Cubic La2PtTiS6 from first principles

This crystal was derived from La2NiTiS6 (Fm-3m; itself made from La2CoTiO6 by substitution) by replacing Ni by Pt.

VASP relaxed the cell in PBEsol, with PBE PAW potentials (S, Ti_sv, La, Pt), a 500 eV cutoff, Gaussian smearing of 0.1 eV. A copy was also relaxed with the machine-learned potential MACE-MPA-0, r2SCAN (our DFT code) and PBE (our DFT code).

Computing times, on virtual CPUs of a shared Intel Xeon (Granite Rapids) server
Method | k-points | One run
PBEsol (VASP) | 6×6×6 | not given
PBE (our DFT code) | 6×6×6 | 14 s on 1 CPU
r2SCAN (our DFT code) | 6×6×6 | 26 s on 1 CPU
HSEsol (our DFT code) | 4×4×4 | 2.9 min on 2 CPUs
MACE-MPA-0 | n/a | under 1 s on 1 CPU
One run is the wall time to compute the 10-atom cell from scratch, at fixed geometry with those k-points, plus any analysis of its bands, orbitals and charges, which differs between methods.

A machine-learned potential finds that this structure, once disturbed, distorts and gains at least 217 meV per atom. The density of states is a broadened average over interpolated bands, and can be 20% or more from the value at the Fermi level itself. The formation energy's elemental references include the S8 molecule.

The crystal is cubic (Fm-3m). Its primitive cell in POSCAR format:
La2PtTiS6
1.0
0 4.6812 4.6812
4.6812 0 4.6812
4.6812 4.6812 0
S Ti Pt La
6 1 1 2
Direct
0.2496 0.7504 0.2496
0.2496 0.7504 0.7504
0.7504 0.2496 0.7504
0.7504 0.2496 0.2496
0.7504 0.7504 0.2496
0.2496 0.2496 0.7504
0 0 0
0.5 0.5 0.5
0.75 0.75 0.75
0.25 0.25 0.25

Property | Method and value
Formation energy (eV/atom) | PBEsol gives −1.263, MACE-MPA-0 gives −1.150, r2SCAN gives −1.459, PBE gives −1.209
Volume per atom (Å³) | PBEsol gives 20.52, MACE-MPA-0 gives 21.51, r2SCAN gives 21.24, PBE gives 21.40
Density of states at E_F (states/eV per atom) | PBEsol gives 0.41, r2SCAN gives 0.28, PBE gives 0.37

It has no band gap in PBEsol, and the states at the Fermi level are mainly Ti d and Pt d.

At 0 K, MACE-MPA-0 finds it unstable, with imaginary vibration at the zone centre (down to 165i cm⁻¹).